Crystal record: Co3RhFe2Ga2 (Fmmm)

Co3RhFe2Ga2 was derived from Co2FeAl (P4/mmm) by replacing Al by Ga, then replacing 25% of the Co by Rh in an ordered pattern.

Method
Structure relaxed by r2SCAN in a DFT program. Relaxed separately: the hybrid HSE06, PBEsol and the machine-learned potential MACE-MPA-0.

Computing times, on virtual CPUs of a shared AMD EPYC server
Method | k-points | One run
r2SCAN | 9×9×9 | 90 s on 2 CPUs
PBEsol | 9×9×9 | 2.1 min on 1 CPU
r2SCAN+rVV10 | 9×9×9 | 51 s on 2 CPUs
HISS | 7×7×7 | 63 s on 12 CPUs
HSE06 | 7×7×7 | 54 s on 12 CPUs
MACE-MPA-0 | n/a | under 1 s on 1 CPU
PBEsol+DMFT (w2dynamics) | 8×8×8 | not given
One run is the wall time to compute the 8-atom cell from scratch, at fixed geometry with those k-points, plus any analysis of its bands, orbitals and charges, which differs between methods. DMFT's k-points and times are for primitive cells, which can have fewer atoms, and one run covers its bands and all the iterations of its loop.

HSE06 tends to make a metal's bands too wide and its moments too large, so a GGA is often nearer to measurement. The density of states is a broadened average over interpolated bands, and can be 20% or more from the value at the Fermi level itself. Bulk Co3RhFe2Ga2 was computed with parallel spins. At its relaxed geometry under PBEsol, one antiparallel start ends about 45 meV per magnetic atom higher, and no other order was tried.

Properties
Property | r2SCAN | HSE06 | PBEsol | MACE-MPA-0
Formation energy (eV/atom) | −0.278 | −0.459 | −0.207 | −0.206
Spin moment per atom (μB) | 1.26 | 1.36 | 1.18 | n/a
Volume per atom (Å³) | 12.12 | 12.63 | 11.82 | 12.49
Bulk modulus (GPa) | n/a | 154 | 208 | 197
Density of states within 0.4 eV of E_F (states/eV per atom) | 0.43 | 0.26 | 0.64 | n/a
Shear modulus (GPa) | n/a | 95 | 76 | 81
Debye temperature from elasticity (K) | n/a | 467 | 420 | 435

It has no band gap in r2SCAN. It has none in HISS or HSE06 either. Dynamical mean-field theory (PBEsol+DMFT in w2dynamics; U = 7.3 eV and J = 0.88 eV on Co d; U = 6.6 eV and J = 0.82 eV on Fe d; U = 4.5 eV and J = 0.67 eV on Rh d) describes the paramagnet at 600 K. Such results depend on U and J. The paramagnet is a bad metal, in which d electrons of Fe scatter too strongly to form quasiparticles, so it has no mass enhancement. It has unscreened d moments of up to 2.6 μB.

Stability
At 0 K, r2SCAN finds no imaginary vibration at the zone centre. Its r2SCAN energy of mixing from Co2FeGa and Rh2FeGa in the P4/mmm structure is +16 meV/atom.

Structure
data_Co3RhFe2Ga2
_symmetry_space_group_name_H-M 'Fmmm'
_symmetry_Int_Tables_number 69
_cell_length_a 5.856
_cell_length_b 8.076
_cell_length_c 8.202
_cell_angle_alpha 90
_cell_angle_beta 90
_cell_angle_gamma 90
loop_
_atom_site_label
_atom_site_fract_x
_atom_site_fract_y
_atom_site_fract_z
Ga1 0.25 0.25 0
Fe1 0.25 0 0.25
Rh1 0 0 0.5
Co1 0 0 0
Co2 0 0.25 0.25